Relaxed structures: GaAlO3

Biaxial strain was applied to GaAlO3 in the (001) plane. Positive strain is tensile. Indices refer to the conventional cell of the ordered crystal (Cm). The atoms and the rest of the lattice relaxed, so that the only stress is the imposed one.

GaAlO3 (Cm), +0.75% biaxial strain in the (001) plane, relaxed in PBEsol (VASP):
{"group": "Cm", "cell": {"a": 12.128, "b": 3.006, "c": 5.716, "beta": 104.0}, "sites": [["Al", "2a", 0.0869, 0, 0.7907], ["Al", "2a", 0.3421, 0, 0.6846], ["Ga", "2a", 0.1586, 0.5, 0.3152], ["Ga", "2a", 0.4077, 0.5, 0.2025], ["O", "2a", 0.0044, 0.5, 0.7441], ["O", "2a", 0.1618, 0, 0.0998], ["O", "2a", 0.1754, 0, 0.5761], ["O", "2a", 0.3278, 0.5, 0.4442], ["O", "2a", 0.3391, 0.5, 0.8818], ["O", "2a", 0.4962, 0, 0.2608]]}

GaAlO3 (Cm), +1.5% biaxial strain in the (001) plane, relaxed in PBEsol (VASP):
{"group": "Cm", "cell": {"a": 12.219, "b": 3.028, "c": 5.695, "beta": 104.11}, "sites": [["Al", "2a", 0.1579, 0.5, 0.3149], ["Al", "2a", 0.4143, 0.5, 0.2109], ["Ga", "2a", 0.0908, 0, 0.7955], ["Ga", "2a", 0.3414, 0, 0.6853], ["O", "2a", 0.0034, 0.5, 0.7384], ["O", "2a", 0.1596, 0, 0.1176], ["O", "2a", 0.1727, 0, 0.5571], ["O", "2a", 0.3242, 0.5, 0.4227], ["O", "2a", 0.3398, 0.5, 0.9004], ["O", "2a", 0.4959, 0, 0.2571]]}

GaAlO3 (Cm), +2.25% biaxial strain in the (001) plane, relaxed in PBEsol (VASP):
{"group": "Cm", "cell": {"a": 12.309, "b": 3.051, "c": 5.677, "beta": 104.24}, "sites": [["Al", "2a", 0.1578, 0.5, 0.3146], ["Al", "2a", 0.4152, 0.5, 0.2123], ["Ga", "2a", 0.0895, 0, 0.7938], ["Ga", "2a", 0.3415, 0, 0.6856], ["O", "2a", 0.0032, 0.5, 0.7379], ["O", "2a", 0.1582, 0, 0.1174], ["O", "2a", 0.1732, 0, 0.5584], ["O", "2a", 0.3239, 0.5, 0.4215], ["O", "2a", 0.3414, 0.5, 0.9004], ["O", "2a", 0.496, 0, 0.2582]]}

GaAlO3 (Cm), +2.25% biaxial strain in the (001) plane, other dimensions held, relaxed in PBEsol (VASP):
{"group": "Cm", "cell": {"a": 12.309, "b": 3.051, "c": 5.746, "beta": 104.21}, "sites": [["Al", "2a", 0.0858, 0, 0.7894], ["Al", "2a", 0.3427, 0, 0.6848], ["Ga", "2a", 0.158, 0.5, 0.3152], ["Ga", "2a", 0.4093, 0.5, 0.2043], ["O", "2a", 0.0048, 0.5, 0.742], ["O", "2a", 0.158, 0, 0.1005], ["O", "2a", 0.1762, 0, 0.5787], ["O", "2a", 0.3268, 0.5, 0.4414], ["O", "2a", 0.3425, 0.5, 0.8817], ["O", "2a", 0.4959, 0, 0.2619]]}
